Relaxed structures: Ta2RuSi2

One point defect at a time was put into Ta2RuSi2: Si vacancy; Ta vacancy. The perfect cell has 30 atoms. Its lattice was held, and the atoms relaxed.

Ta2RuSi2 (C2/m), relaxed in BEEF-vdW (VASP):
{"group": "C2/m", "cell": {"a": 8.622, "b": 8.622, "c": 4.084, "beta": 90.0}, "sites": [["Ru", "4f", 0.25, 0.25, 0.5], ["Si", "4h", 0, 0.1376, 0.5], ["Si", "4i", 0.1376, 0.5, 0.5003], ["Ta", "4g", 0, 0.3389, 0], ["Ta", "4i", 0.161, 0, 0.9997]]}

A neutral Si vacancy in Ta2RuSi2 (C2/m), 30-atom cell, relaxed in r2SCAN (our DFT code):
29
Lattice="0 -6.0577 -4.0727 -6.0577 0 -4.0727 6.0577 6.0577 -4.0727" pbc="T T T"
Ru -0.003 0.005 -10.179
Ta 1.076 4.105 -8.369
Ta 0.985 -2.044 -8.135
Ta -2.065 -1.012 -8.093
Ta 3.996 -0.975 -8.142
Ta 2.054 0.967 -8.142
Ta -0.969 2.06 -8.105
Si -2.202 -5.231 -6.134
Si -5.211 -3.875 -6.119
Si 0.842 -3.859 -6.087
Ru -3.02 -3.058 -6.126
Si -0.83 -2.187 -6.087
Si 2.171 -0.858 -6.063
Ru -0.004 0.022 -6.108
Si -2.278 0.751 -6.112
Si 3.867 0.838 -6.079
Si 0.854 2.213 -6.12
Ru -3.007 3.024 -6.108
Ru 3.033 3.026 -6.106
Si -0.816 3.883 -6.12
Si 2.167 5.196 -6.147
Ta -0.981 -4.01 -4.086
Ta -2.072 -1.011 -4.122
Ta -4.04 0.957 -4.122
Ta -0.986 2.043 -4.099
Ta 2.017 0.964 -4.02
Ta 1.077 -1.952 -3.862
Ru -0.029 0.009 -2.053
Si -0.846 -2.182 -2.046

A neutral Si vacancy in Ta2RuSi2 (C2/m), 30-atom cell, relaxed in PBEsol (our DFT code):
29
Lattice="0.0001 -6.0423 -4.0548 -6.0423 0.0001 -4.0548 6.0422 6.0422 -4.0548" pbc="T T T"
Ru -0.001 0.006 -10.133
Si 0.843 2.175 -10.136
Ta 1.087 4.108 -8.339
Ta 0.983 -2.038 -8.105
Ta -2.058 -1.017 -8.077
Ta 3.992 -0.972 -8.105
Ta 2.049 0.97 -8.105
Ta -0.981 2.04 -8.056
Si -2.181 -5.202 -6.104
Si 0.842 -3.85 -6.065
Ru -3.018 -3.029 -6.085
Si -0.829 -2.179 -6.065
Ru -0.013 0.025 -6.087
Si -2.312 0.709 -6.09
Si 3.857 0.836 -6.052
Si 0.855 2.209 -6.101
Ru -2.997 3.008 -6.087
Ru 3.027 3.02 -6.078
Si -0.813 3.876 -6.101
Si 5.196 3.864 -6.082
Si 2.165 5.187 -6.119
Si 2.157 -0.865 -6.04
Ta -0.976 -3.998 -4.058
Ta -2.053 -1.007 -4.087
Ta -4.028 0.968 -4.087
Ta -0.989 2.032 -4.105
Ta 2.004 0.963 -4.022
Ta 1.078 -1.943 -3.836
Ru -0.008 0.003 -2.03

A neutral Si vacancy in Ta2RuSi2 (C2/m), 30-atom cell, relaxed in BEEF-vdW (VASP):
29
Lattice="0 -6.0967 -4.0838 -6.0967 0 -4.0838 6.0967 6.0967 -4.0838" pbc="T T T"
Ru -0.002 0.005 -10.206
Ta 1.09 4.139 -8.388
Ta 0.996 -2.052 -8.16
Ta 4.029 -0.983 -8.163
Ta 2.065 0.981 -8.163
Ta -2.073 -1.024 -8.127
Ta -0.986 2.063 -8.119
Si 2.189 5.237 -6.163
Si -2.213 -5.261 -6.15
Si -5.251 -3.896 -6.13
Si 0.844 -3.878 -6.107
Ru -3.042 -3.065 -6.136
Si -0.83 -2.204 -6.107
Si 2.186 -0.862 -6.082
Ru -0.009 0.024 -6.128
Si -2.323 0.726 -6.131
Si 3.888 0.839 -6.095
Si 0.856 2.233 -6.141
Ru -3.025 3.039 -6.128
Ru 3.053 3.047 -6.122
Si -0.815 3.905 -6.141
Ta -0.989 -4.037 -4.092
Ta -2.074 -1.018 -4.123
Ta -4.067 0.974 -4.123
Ta -0.999 2.049 -4.124
Ta 2.024 0.975 -4.043
Ta 1.087 -1.961 -3.873
Ru -0.016 0.006 -2.052
Si -0.848 -2.203 -2.046

A neutral Ta vacancy in Ta2RuSi2 (C2/m), 30-atom cell, relaxed in r2SCAN (our DFT code):
29
Lattice="0 -6.0577 -4.0727 -6.0577 0 -4.0727 6.0577 6.0577 -4.0727" pbc="T T T"
Ru -3.021 -3.029 -10.166
Ru -0.01 0.066 -10.133
Si 0.872 2.276 -10.079
Ta 0.993 -2.036 -8.175
Ta 3.986 -0.999 -8.169
Ta 2.03 0.957 -8.169
Ta -4.07 -5.056 -8.104
Ta -2.029 -0.983 -8.139
Ta -0.993 2.036 -8.136
Si 2.082 5.111 -6.267
Ru -2.959 -3.051 -6.219
Si 0.879 2.239 -6.178
Si -0.79 3.908 -6.178
Si -2.223 -5.252 -6.102
Si 0.851 -3.834 -6.115
Si -0.805 -2.177 -6.115
Si 2.18 -0.849 -6.101
Ru 0 0.008 -6.093
Si -2.222 0.807 -6.137
Si 3.854 0.825 -6.096
Ru 3.095 3.019 -6.06
Si -3.948 -0.919 -5.964
Si 5.305 3.901 -6.007
Ta -0.981 -4.01 -4.05
Ta 2.046 1 -4.066
Ta -1.007 2.022 -4.114
Ta 0.99 -2.039 -4.037
Ta -2.027 -1.041 -4.031
Ru -0.022 0.07 -2.146

A neutral Ta vacancy in Ta2RuSi2 (C2/m), 30-atom cell, relaxed in PBEsol (our DFT code):
29
Lattice="0.0001 -6.0423 -4.0548 -6.0423 0.0001 -4.0548 6.0422 6.0422 -4.0548" pbc="T T T"
Ru -3.008 -3.019 -10.122
Ru -0.01 0.068 -10.095
Si 0.871 2.269 -10.034
Ta -4.058 -5.033 -8.065
Ta 0.994 -2.027 -8.137
Ta -2.02 -0.982 -8.104
Ta 3.97 -0.997 -8.134
Ta 2.024 0.948 -8.134
Ta -0.994 2.027 -8.096
Si 2.069 5.09 -6.252
Ru -2.952 -3.043 -6.197
Si 0.881 2.233 -6.151
Si -0.788 3.902 -6.151
Si -2.222 -5.243 -6.074
Si 0.854 -3.826 -6.086
Si -0.804 -2.168 -6.086
Si 2.174 -0.847 -6.073
Ru 0.002 0.013 -6.067
Si -2.22 0.801 -6.105
Si 3.844 0.822 -6.07
Ru 3.09 3.011 -6.04
Si 5.29 3.893 -5.979
Si -3.946 -0.925 -5.918
Ta -1.005 2.016 -4.097
Ta -0.981 -4.002 -4.035
Ta 0.993 -2.028 -4.017
Ta -2.012 -1.037 -4.01
Ta 2.039 1.001 -4.049
Ru -0.022 0.069 -2.142

A neutral Ta vacancy in Ta2RuSi2 (C2/m), 30-atom cell, relaxed in BEEF-vdW (VASP):
29
Lattice="0 -6.0967 -4.0838 -6.0967 0 -4.0838 6.0967 6.0967 -4.0838" pbc="T T T"
Ru -3.039 -3.047 -10.193
Ru -0.011 0.064 -10.171
Si 0.872 2.293 -10.107
Ta 1.006 -2.043 -8.196
Ta -2.036 -0.993 -8.162
Ta 4.01 -1.009 -8.192
Ta 2.039 0.962 -8.192
Ta -1.002 2.046 -8.154
Ta -4.096 -5.077 -8.123
Si 2.098 5.147 -6.292
Ru -2.98 -3.07 -6.234
Si 0.88 2.257 -6.196
Si -0.792 3.929 -6.196
Si -2.244 -5.292 -6.116
Si 0.854 -3.856 -6.13
Si -0.808 -2.195 -6.13
Si 2.2 -0.849 -6.117
Ru 0.002 0.009 -6.109
Si -2.243 0.806 -6.149
Si 3.874 0.825 -6.114
Ru 3.112 3.037 -6.087
Si -3.969 -0.921 -5.968
Si 5.341 3.921 -6.023
Ta -0.993 -4.041 -4.064
Ta 2.056 1.012 -4.078
Ta -1.017 2.031 -4.126
Ta 1.004 -2.044 -4.046
Ta -2.029 -1.047 -4.04
Ru -0.021 0.068 -2.15
